Relaxed structures: Nb2AlC

The amount of Fe in Nb2AlC was varied, by putting it in place of one Al atom in cells of 32 and 16 atoms. In each cell the atoms and the lattice relaxed.

Fe substituting for Al in Nb2AlC (P63/mmc), 12.5% Fe, spin-polarized, relaxed in r2SCAN:
{"group": "P-6m2", "cell": {"a": 6.209, "c": 13.952}, "sites": [["Al", "1f", "2/3", "1/3", 0.5], ["Al", "3j", 0.0045, 0.5023, 0], ["Al", "3k", 0.1662, 0.3324, 0.5], ["C", "2h", "1/3", "2/3", 0.2492], ["C", "6n", 0.3343, 0.1671, 0.2495], ["Fe", "1a", 0, 0, 0], ["Nb", "2g", 0, 0, 0.3387], ["Nb", "2i", "2/3", "1/3", 0.1607], ["Nb", "6n", 0.1661, 0.3322, 0.1608], ["Nb", "6n", 0.5, 0, 0.3392]]}

Fe substituting for Al in Nb2AlC (P63/mmc), 12.5% Fe, spin-polarized, relaxed in PBEsol:
{"group": "P-6m2", "cell": {"a": 6.184, "c": 13.811}, "sites": [["Al", "1f", "2/3", "1/3", 0.5], ["Al", "3j", 0.0006, 0.5003, 0], ["Al", "3k", 0.1662, 0.3323, 0.5], ["C", "2h", "1/3", "2/3", 0.2485], ["C", "6n", 0.3341, 0.1671, 0.2492], ["Fe", "1a", 0, 0, 0], ["Nb", "2g", 0, 0, 0.3378], ["Nb", "2i", "2/3", "1/3", 0.1614], ["Nb", "6n", 0.0003, 0.5001, 0.3384], ["Nb", "6n", 0.1658, 0.3315, 0.1605]]}

Fe substituting for Al in Nb2AlC (P63/mmc), 12.5% Fe, spin-polarized, relaxed in HSE06:
{"group": "P-6m2", "cell": {"a": 6.185, "c": 13.9}, "sites": [["Al", "1f", "2/3", "1/3", 0.5], ["Al", "3j", 0.0057, 0.5029, 0], ["Al", "3k", 0.1661, 0.3321, 0.5], ["C", "2h", "1/3", "2/3", 0.2497], ["C", "6n", 0.3343, 0.1671, 0.2497], ["Fe", "1a", 0, 0, 0], ["Nb", "2g", 0, 0, 0.3382], ["Nb", "2i", "2/3", "1/3", 0.1613], ["Nb", "6n", 0.1664, 0.3327, 0.1618], ["Nb", "6n", 0.5001, 0.0003, 0.3389]]}

Fe substituting for Al in Nb2AlC (P63/mmc), 25% Fe, spin-polarized, relaxed in r2SCAN:
16
Lattice="3.1041 0 0 -1.5521 2.6882 0 0 0 27.5224" pbc="T T T"
C 0 0 0.136
Nb 1.552 0.896 1.393
Fe 0 1.792 3.44
Nb 1.552 0.896 5.488
C 0 0 6.745
Nb 0 1.792 8.001
Al 1.552 0.896 10.233
Nb 0 1.792 12.468
C 0 0 13.716
Nb 1.552 0.896 14.964
Al 0 1.792 17.202
Nb 1.552 0.896 19.439
C 0 0 20.688
Nb 0 1.792 21.935
Al 1.552 0.896 24.17
Nb 0 1.792 26.402

Fe substituting for Al in Nb2AlC (P63/mmc), 25% Fe, spin-polarized, relaxed in PBEsol:
16
Lattice="3.0797 0 0 -1.5398 2.6671 0 0 0 27.2124" pbc="T T T"
C 0 0 0.214
Nb 1.54 0.889 1.472
Fe 0 1.778 3.402
Nb 1.54 0.889 5.331
C 0 0 6.589
Nb 0 1.778 7.836
Al 1.54 0.889 10.068
Nb 0 1.778 12.299
C 0 0 13.536
Nb 1.54 0.889 14.775
Al 0 1.778 17.008
Nb 1.54 0.889 19.241
C 0 0 20.479
Nb 0 1.778 21.717
Al 1.54 0.889 23.947
Nb 0 1.778 26.179

Fe substituting for Al in Nb2AlC (P63/mmc), 25% Fe, spin-polarized, relaxed in HSE06:
16
Lattice="3.0997 0 0 -1.5499 2.6845 0 0 0 27.5467" pbc="T T T"
C 0 0 0.056
Nb 1.55 0.895 1.278
Fe 0 1.79 3.443
Nb 1.55 0.895 5.609
C 0 0 6.831
Nb 0 1.79 8.07
Al 1.55 0.895 10.304
Nb 0 1.79 12.532
C 0 0 13.758
Nb 1.55 0.895 14.984
Al 0 1.79 17.217
Nb 1.55 0.895 19.45
C 0 0 20.675
Nb 0 1.79 21.901
Al 1.55 0.895 24.13
Nb 0 1.79 26.364
